Relaxed structures: MgCd3Zn2O6

In MgCd3Zn2O6, one Zn atom in 4 (site 1 of 2) was replaced by Al, Fe or Cu. All runs used one cell of 24 atoms, in which the atoms and the lattice relaxed.

Al substituting for Zn (site 1 of 2) in MgCd3Zn2O6 (Pm), 1 in 4, relaxed in r2SCAN:
24
Lattice="0 6.7022 0 5.8359 -3.3511 -0.0043 0.0065 3.3511 -8.4739" pbc="T T T"
Zn 3.009 1.676 -8.474
Mg 5.811 0.029 -8.405
Mg 5.811 3.322 -8.405
O 2.03 3.518 -7.977
O 2.03 6.536 -7.977
O 4.679 5.027 -7.836
O 4.868 1.676 -7.741
Zn 4.859 1.676 -5.738
Cd 1.967 3.357 -5.731
Zn 4.812 5.027 -5.744
Cd 1.967 6.696 -5.731
O 4.035 0.004 -5.076
O 4.035 3.347 -5.076
O 0.795 1.676 -5.035
O 0.818 5.027 -4.974
Cd 3.921 0.008 -2.882
Cd 3.921 3.343 -2.882
Cd 0.991 1.676 -2.829
Cd 0.952 5.027 -2.8
O 2.939 5.027 -1.915
O 5.822 -0.019 -1.848
O 2.962 1.676 -1.766
O 5.822 3.37 -1.848
Al 2.936 1.676 -0.002

Al substituting for Zn (site 1 of 2) in MgCd3Zn2O6 (Pm), 1 in 4, relaxed in PBEsol:
24
Lattice="0 6.6969 0 5.8329 -3.3485 -0.0061 0.0091 3.3485 -8.4372" pbc="T T T"
Mg 5.811 0.027 -8.365
Zn 3.007 1.674 -8.434
Mg 5.811 3.322 -8.365
Al 2.944 5.023 -8.436
O 2.031 3.506 -7.943
O 2.031 6.539 -7.943
O 4.685 5.023 -7.799
O 4.862 1.674 -7.707
Zn 4.856 1.674 -5.712
Cd 1.97 3.355 -5.706
Zn 4.811 5.023 -5.717
Cd 1.97 6.69 -5.706
O 4.033 0.004 -5.049
O 0.802 1.674 -5.015
O 4.033 3.344 -5.049
O 0.822 5.023 -4.957
Cd 3.919 0.005 -2.867
Cd 3.919 3.343 -2.867
Cd 0.99 1.674 -2.82
Cd 0.951 5.023 -2.791
O 5.822 -0.018 -1.853
O 5.822 3.367 -1.853
O 2.933 5.023 -1.914
O 2.96 1.674 -1.773

Fe substituting for Zn (site 1 of 2) in MgCd3Zn2O6 (Pm), 1 in 4, spin-polarized, relaxed in r2SCAN:
24
Lattice="0 6.7402 0 5.8712 -3.3701 0.0104 -0.0146 3.3701 -8.473" pbc="T T T"
Mg 5.822 0.016 -8.387
Mg 5.822 3.354 -8.387
Fe 2.943 5.055 -8.435
O 1.972 3.429 -7.95
O 1.972 6.681 -7.95
O 4.806 5.055 -7.773
O 4.877 1.685 -7.747
Zn 4.875 1.685 -5.745
Cd 1.958 3.372 -5.707
Zn 4.856 5.055 -5.722
Cd 1.958 6.739 -5.707
O 4.046 0.004 -5.089
O 4.046 3.367 -5.089
O 0.794 1.685 -4.994
O 0.8 5.055 -4.978
Cd 3.952 -0.001 -2.894
Cd 3.952 3.371 -2.894
Cd 0.961 1.685 -2.801
Cd 0.962 5.055 -2.791
O 2.962 5.055 -1.933
O 5.841 -0.004 -1.838
O 2.964 1.685 -1.83
O 5.841 3.375 -1.838
Zn 3.008 -1.685 0

Fe substituting for Zn (site 1 of 2) in MgCd3Zn2O6 (Pm), 1 in 4, spin-polarized, relaxed in PBEsol:
24
Lattice="0 6.7318 0 5.8573 -3.3659 0.0088 -0.0124 3.3659 -8.4353" pbc="T T T"
Fe 2.936 5.049 -8.387
Mg 5.807 0.014 -8.347
Mg 5.807 3.352 -8.347
O 1.973 3.419 -7.917
O 1.973 6.679 -7.917
O 4.86 1.683 -7.712
O 4.795 5.049 -7.732
Zn 4.864 1.683 -5.719
Cd 1.962 3.368 -5.688
Zn 4.849 5.049 -5.695
Cd 1.962 6.729 -5.688
O 4.039 0.004 -5.058
O 4.039 3.362 -5.058
O 0.806 1.683 -4.973
O 0.807 5.049 -4.964
Cd 3.937 0.001 -2.875
Cd 3.937 3.364 -2.875
Cd 0.962 1.683 -2.79
Cd 0.957 5.049 -2.788
O 2.95 5.049 -1.933
O 5.829 -0.004 -1.845
O 2.955 1.683 -1.818
O 5.829 3.37 -1.845
Zn 2.995 -1.683 0.001

Cu substituting for Zn (site 1 of 2) in MgCd3Zn2O6 (Pm), 1 in 4, spin-polarized, relaxed in r2SCAN:
24
Lattice="0 6.8467 0 5.7911 -3.4233 0.1262 -0.1807 3.4233 -8.4156" pbc="T T T"
Cu 2.523 5.135 -8.34
Mg 5.562 3.463 -8.193
Mg 5.562 6.807 -8.193
O 1.78 3.376 -7.882
O 1.78 6.894 -7.882
O 4.687 1.712 -7.593
O 4.686 5.135 -7.529
Cd 1.859 3.412 -5.697
Cd 1.859 6.858 -5.697
Zn 4.734 1.712 -5.612
Zn 4.721 5.135 -5.591
O 3.91 0.016 -4.942
O 0.736 1.712 -4.906
O 3.91 3.407 -4.942
O 0.746 5.135 -4.941
Cd 3.824 0.053 -2.76
Cd 3.824 3.371 -2.76
Cd 0.934 5.135 -2.753
Cd 0.802 1.712 -2.729
O 2.923 5.135 -1.906
O 2.779 1.712 -1.818
O 5.708 0.038 -1.714
O 5.708 3.385 -1.714
Zn 2.987 -1.712 0.044

Cu substituting for Zn (site 1 of 2) in MgCd3Zn2O6 (Pm), 1 in 4, spin-polarized, relaxed in PBEsol:
24
Lattice="0 6.8308 0 5.7757 -3.4154 0.116 -0.1659 3.4154 -8.3903" pbc="T T T"
Cu 2.614 5.123 -8.288
Mg 5.567 3.443 -8.18
Mg 5.567 6.803 -8.18
O 1.801 3.376 -7.862
O 1.801 6.87 -7.862
O 4.681 1.708 -7.577
O 4.663 5.123 -7.523
Cd 1.864 3.41 -5.686
Cd 1.864 6.837 -5.686
Zn 4.724 1.708 -5.601
Zn 4.715 5.123 -5.577
O 3.907 0.013 -4.931
O 0.748 1.708 -4.904
O 3.907 3.402 -4.931
O 0.752 5.123 -4.932
Cd 3.801 0.054 -2.755
Cd 3.801 3.362 -2.755
Cd 0.923 5.123 -2.755
Cd 0.808 1.708 -2.731
O 2.907 5.123 -1.904
O 2.77 1.708 -1.8
O 5.691 0.034 -1.732
O 5.691 3.381 -1.732
Zn 2.972 -1.708 0.045
